Relaxed structures: Sr2Pt3AgGe4

In Sr2Pt3AgGe4, one Ge atom in 12 (site 3 of 3) was replaced by Al, Si or In. All runs used one cell of 30 atoms, in which the atoms and the lattice relaxed.

Sr2Pt3AgGe4 (C222), relaxed in r2SCAN:
{"group": "C222", "cell": {"a": 6.28, "b": 6.306, "c": 10.129}, "sites": [["Ag", "2b", 0, 0.5, 0], ["Ge", "2c", 0, 0.5, 0.5], ["Ge", "2d", 0, 0, 0.5], ["Ge", "4k", 0.25, 0.25, 0.133], ["Pt", "2a", 0, 0, 0], ["Pt", "4k", 0.25, 0.25, 0.3808], ["Sr", "4k", 0.25, 0.25, 0.7458]]}

Sr2Pt3AgGe4 (C222), relaxed in PBEsol:
{"group": "C222", "cell": {"a": 6.22, "b": 6.262, "c": 10.088}, "sites": [["Ag", "2b", 0, 0.5, 0], ["Ge", "2c", 0, 0.5, 0.5], ["Ge", "2d", 0, 0, 0.5], ["Ge", "4k", 0.25, 0.25, 0.1326], ["Pt", "2a", 0, 0, 0], ["Pt", "4k", 0.25, 0.25, 0.3793], ["Sr", "4k", 0.25, 0.25, 0.7458]]}

Sr2Pt3AgGe4 (C222), relaxed in HSE06:
{"group": "C222", "cell": {"a": 6.283, "b": 6.304, "c": 10.111}, "sites": [["Ag", "2b", 0, 0.5, 0], ["Ge", "2c", 0, 0.5, 0.5], ["Ge", "2d", 0, 0, 0.5], ["Ge", "4k", 0.25, 0.25, 0.1326], ["Pt", "2a", 0, 0, 0], ["Pt", "4k", 0.25, 0.25, 0.3817], ["Sr", "4k", 0.25, 0.25, 0.7452]]}

Al substituting for Ge (site 3 of 3) in Sr2Pt3AgGe4 (C222), 1 in 12, relaxed in r2SCAN:
30
Lattice="4.4617 4.4542 0 4.4388 -8.8854 0 0 0 -10.1364" pbc="T T T"
Pt 4.423 -4.443 -10.134
Ag 6.651 -2.189 -10.13
Pt 0.024 0.004 -10.134
Ag 2.257 2.204 -10.13
Ge 6.674 -4.435 -8.817
Ge 2.254 -0.015 -8.781
Ge 6.654 0.03 -8.781
Sr 4.443 -6.662 -7.584
Sr 4.445 -2.22 -7.547
Sr 4.463 2.236 -7.547
Pt 2.234 -4.459 -6.275
Pt 6.674 -4.435 -6.295
Pt 2.212 0.02 -6.275
Ge 4.43 -8.866 -5.061
Ge 6.65 -6.649 -5.055
Ge 4.455 -4.458 -5.061
Ge 2.223 -2.219 -5.082
Ge 6.697 -2.221 -5.055
Ge 4.454 0.008 -5.085
Pt 4.457 -2.219 -3.884
Pt 4.451 2.234 -3.884
Pt 4.443 -6.662 -3.784
Sr 6.674 -4.435 -2.577
Sr 2.237 -0.015 -2.599
Sr 6.671 0.03 -2.599
Ge 4.441 -2.204 -1.369
Ge 4.467 2.219 -1.369
Al 4.443 -6.662 -1.274
Ag 2.223 -2.219 -0.012
Pt 4.454 0.008 -0.002

Al substituting for Ge (site 3 of 3) in Sr2Pt3AgGe4 (C222), 1 in 12, relaxed in PBEsol:
30
Lattice="4.4216 4.4153 0 4.4021 -8.811 0 0 0 -10.1016" pbc="T T T"
Pt 4.384 -4.389 -10.096
Ag 6.59 -2.173 -10.093
Pt 0.025 -0.013 -10.096
Ag 2.24 2.186 -10.093
Ge 6.616 -4.399 -8.788
Ge 2.233 -0.014 -8.753
Ge 6.598 0.027 -8.753
Sr 4.405 -6.607 -7.559
Sr 4.406 -2.201 -7.52
Sr 4.424 2.214 -7.52
Pt 2.215 -4.42 -6.268
Pt 6.616 -4.399 -6.291
Pt 2.193 0.018 -6.268
Ge 2.204 -2.201 -5.064
Ge 4.415 0.007 -5.067
Ge 4.393 -8.792 -5.044
Ge 6.594 -6.594 -5.04
Ge 4.418 -4.421 -5.044
Ge 6.638 -2.204 -5.04
Pt 4.418 -2.202 -3.854
Pt 4.412 2.215 -3.854
Pt 4.405 -6.607 -3.763
Sr 6.616 -4.399 -2.569
Sr 2.216 -0.012 -2.59
Sr 6.614 0.025 -2.59
Ge 4.402 -2.185 -1.363
Ge 4.428 2.198 -1.363
Al 4.405 -6.607 -1.267
Ag 2.204 -2.201 -0.011
Pt 4.415 0.007 -0.005

Al substituting for Ge (site 3 of 3) in Sr2Pt3AgGe4 (C222), 1 in 12, relaxed in HSE06:
30
Lattice="4.4599 4.4513 0 4.4375 -8.8803 0 0 0 -10.1305" pbc="T T T"
Pt 4.415 -4.424 -10.123
Ag 6.633 -2.181 -10.121
Pt 0.03 -0.012 -10.123
Ag 2.272 2.196 -10.121
Ge 6.671 -4.433 -8.824
Ge 2.263 -0.021 -8.773
Ge 6.642 0.036 -8.773
Sr 4.441 -6.658 -7.581
Sr 4.442 -2.22 -7.533
Sr 4.463 2.235 -7.533
Pt 2.235 -4.46 -6.259
Pt 6.671 -4.433 -6.291
Pt 2.21 0.023 -6.259
Ge 4.424 -8.854 -5.058
Ge 6.64 -6.641 -5.051
Ge 4.458 -4.463 -5.058
Ge 2.222 -2.218 -5.08
Ge 6.702 -2.225 -5.051
Ge 4.452 0.007 -5.083
Pt 4.459 -2.221 -3.897
Pt 4.446 2.236 -3.897
Pt 4.441 -6.658 -3.778
Sr 2.211 -4.421 -2.608
Sr 6.671 -4.433 -2.576
Sr 2.234 -0.015 -2.608
Ge 4.432 -2.193 -1.376
Ge 4.473 2.208 -1.376
Al 4.441 -6.658 -1.257
Ag 2.222 -2.218 -0.015
Pt 4.452 0.007 -0.006

Si substituting for Ge (site 3 of 3) in Sr2Pt3AgGe4 (C222), 1 in 12, relaxed in r2SCAN:
30
Lattice="4.4591 4.4524 0 4.4336 -8.8791 0 0 0 -10.0894" pbc="T T T"
Pt 4.451 0.009 -10.086
Ge 2.214 -4.427 -8.752
Ge 6.667 -4.431 -8.767
Ge 2.228 -0.008 -8.752
Sr 4.438 -6.657 -7.529
Sr 4.45 -2.224 -7.528
Sr 4.451 2.241 -7.528
Pt 2.228 -4.452 -6.247
Pt 6.667 -4.431 -6.248
Pt 2.214 0.016 -6.247
Ge 2.221 -2.218 -5.054
Ge 4.451 0.009 -5.058
Ge 4.432 -8.855 -5.027
Ge 6.638 -6.651 -5.024
Ge 4.444 -4.46 -5.027
Ge 6.697 -2.211 -5.024
Pt 4.453 -2.216 -3.857
Pt 4.448 2.233 -3.857
Pt 4.438 -6.657 -3.72
Sr 6.667 -4.431 -2.556
Sr 2.237 -0.008 -2.565
Sr 6.664 0.025 -2.565
Si 4.438 -6.657 -1.325
Ge 4.443 -2.239 -1.338
Ge 4.459 2.256 -1.338
Pt 4.42 -8.741 -0.047
Ag 6.644 -6.671 -0.02
Pt 4.456 -4.573 -0.047
Ag 2.221 -2.218 -0.007
Ag 6.691 -2.191 -0.02

Si substituting for Ge (site 3 of 3) in Sr2Pt3AgGe4 (C222), 1 in 12, relaxed in PBEsol:
30
Lattice="4.4247 4.4179 0 4.3888 -8.7998 0 0 0 -10.0528" pbc="T T T"
Pt 4.413 0.012 -10.051
Ge 2.196 -4.391 -8.726
Ge 6.607 -4.388 -8.734
Ge 2.205 -0.003 -8.726
Sr 4.395 -6.597 -7.498
Sr 4.411 -2.199 -7.502
Sr 4.414 2.223 -7.502
Pt 2.203 -4.409 -6.242
Pt 6.607 -4.388 -6.238
Pt 2.198 0.016 -6.242
Ge 4.389 -8.779 -5.01
Ge 6.579 -6.591 -5.006
Ge 4.401 -4.415 -5.01
Ge 2.2 -2.197 -5.035
Ge 6.635 -2.185 -5.006
Ge 4.413 0.012 -5.038
Pt 4.411 -2.193 -3.822
Pt 4.414 2.217 -3.822
Pt 4.395 -6.597 -3.704
Sr 2.218 -0.004 -2.555
Sr 6.608 0.028 -2.555
Sr 6.607 -4.388 -2.55
Si 4.395 -6.597 -1.322
Ge 4.408 -2.22 -1.326
Ge 4.418 2.244 -1.326
Pt 4.378 -8.682 -0.045
Ag 6.575 -6.604 -0.022
Pt 4.411 -4.512 -0.045
Ag 2.2 -2.197 -0.006
Ag 6.64 -2.172 -0.022

Si substituting for Ge (site 3 of 3) in Sr2Pt3AgGe4 (C222), 1 in 12, relaxed in HSE06:
30
Lattice="4.4554 4.4482 0 4.4412 -8.8821 0 0 0 -10.0729" pbc="T T T"
Pt 4.451 0.005 -10.071
Ge 6.671 -4.436 -8.761
Ge 2.216 -4.427 -8.742
Ge 2.23 -0.012 -8.742
Sr 4.444 -6.66 -7.514
Sr 4.45 -2.227 -7.507
Sr 4.451 2.237 -7.507
Pt 2.234 -4.456 -6.227
Pt 6.671 -4.436 -6.233
Pt 2.212 0.017 -6.227
Ge 4.437 -8.853 -5.018
Ge 6.639 -6.655 -5.014
Ge 4.45 -4.468 -5.018
Ge 2.223 -2.219 -5.047
Ge 6.704 -2.218 -5.014
Ge 4.451 0.005 -5.05
Pt 4.457 -2.222 -3.863
Pt 4.444 2.231 -3.863
Pt 4.444 -6.66 -3.715
Sr 6.671 -4.436 -2.554
Sr 2.235 -0.011 -2.569
Sr 6.666 0.02 -2.569
Si 4.444 -6.66 -1.313
Ge 4.44 -2.238 -1.335
Ge 4.461 2.247 -1.335
Pt 4.426 -8.744 -0.044
Pt 4.461 -4.577 -0.044
Ag 2.223 -2.219 -0.009
Ag 6.687 -2.196 -0.02
Ag 2.214 2.206 -0.02

In substituting for Ge (site 3 of 3) in Sr2Pt3AgGe4 (C222), 1 in 12, relaxed in r2SCAN:
30
Lattice="4.467 4.4823 0 4.4915 -8.989 0 0 0 -10.1459" pbc="T T T"
Pt 4.399 -4.225 -10.065
Ag 6.51 -2.192 -10.072
Ag 2.441 2.176 -10.072
Pt 4.551 4.209 -10.065
Ge 6.721 -4.503 -8.89
Ge 2.276 -0.035 -8.771
Ge 6.674 0.018 -8.771
Sr 4.487 -6.744 -7.613
Sr 4.459 -2.237 -7.511
Sr 4.491 2.22 -7.511
Pt 2.26 -4.507 -6.253
Pt 6.721 -4.503 -6.347
Pt 2.223 0.009 -6.253
Ge 6.707 -6.719 -5.099
Ge 4.513 -4.514 -5.09
Ge 8.929 -4.491 -5.09
Ge 6.735 -2.286 -5.099
Ge 2.242 -2.249 -5.081
Ge 4.475 -0.008 -5.074
Pt 4.487 -6.744 -3.898
Pt 4.497 -2.267 -3.917
Pt 4.453 2.25 -3.917
Sr 2.262 -4.49 -2.624
Sr 6.721 -4.503 -2.568
Sr 2.221 -0.008 -2.624
Ge 4.421 -2.159 -1.433
Ge 4.529 2.143 -1.433
In 4.487 -6.744 -1.152
Ag 2.242 -2.249 -0.011
Pt 4.475 -0.008 -0.032

In substituting for Ge (site 3 of 3) in Sr2Pt3AgGe4 (C222), 1 in 12, relaxed in PBEsol:
30
Lattice="4.4252 4.4402 0 4.4643 -8.9195 0 0 0 -10.1046" pbc="T T T"
Pt 4.364 -4.194 -10.027
Ag 6.452 -2.171 -10.03
Ag 2.424 2.145 -10.03
Pt 4.512 4.168 -10.027
Ge 6.67 -4.473 -8.869
Ge 2.263 -0.044 -8.73
Ge 6.614 0.018 -8.73
Sr 4.458 -6.693 -7.59
Sr 4.425 -2.225 -7.477
Sr 4.452 2.199 -7.477
Pt 6.67 -4.473 -6.35
Pt 2.248 -4.473 -6.239
Pt 2.203 0.007 -6.239
Ge 6.655 -6.667 -5.082
Ge 4.485 -4.485 -5.072
Ge 8.855 -4.46 -5.072
Ge 6.685 -2.279 -5.082
Ge 2.226 -2.233 -5.058
Ge 4.438 -0.013 -5.052
Pt 4.458 -6.693 -3.861
Pt 4.466 -2.256 -3.888
Pt 4.41 2.23 -3.888
Sr 2.254 -4.46 -2.613
Sr 6.67 -4.473 -2.55
Sr 2.198 -0.007 -2.613
Ge 4.379 -2.14 -1.427
Ge 4.497 2.114 -1.427
In 4.458 -6.693 -1.14
Ag 2.226 -2.233 -0.008
Pt 4.438 -0.013 -0.025

In substituting for Ge (site 3 of 3) in Sr2Pt3AgGe4 (C222), 1 in 12, relaxed in HSE06:
30
Lattice="4.4582 4.4741 0 4.5077 -8.9976 0 0 0 -10.1394" pbc="T T T"
Pt 4.398 -4.222 -10.06
Ag 6.504 -2.188 -10.061
Ag 2.445 2.155 -10.061
Pt 4.552 4.189 -10.06
Ge 6.729 -4.515 -8.911
Ge 2.282 -0.05 -8.759
Ge 6.667 0.017 -8.759
Sr 4.499 -6.752 -7.604
Sr 4.462 -2.246 -7.499
Sr 4.487 2.213 -7.499
Pt 6.729 -4.515 -6.35
Pt 2.267 -4.513 -6.235
Pt 2.224 0.006 -6.235
Ge 6.716 -6.725 -5.098
Ge 4.526 -4.525 -5.089
Ge 8.931 -4.505 -5.089
Ge 2.246 -2.254 -5.074
Ge 6.741 -2.306 -5.098
Ge 4.475 -0.016 -5.067
Pt 4.499 -6.752 -3.9
Pt 4.504 -2.278 -3.922
Pt 4.445 2.245 -3.922
Sr 2.273 -4.495 -2.63
Sr 6.729 -4.515 -2.568
Sr 2.218 -0.012 -2.63
Ge 4.418 -2.157 -1.433
Ge 4.531 2.124 -1.433
In 4.499 -6.752 -1.14
Ag 2.246 -2.254 -0.011
Pt 4.475 -0.016 -0.03
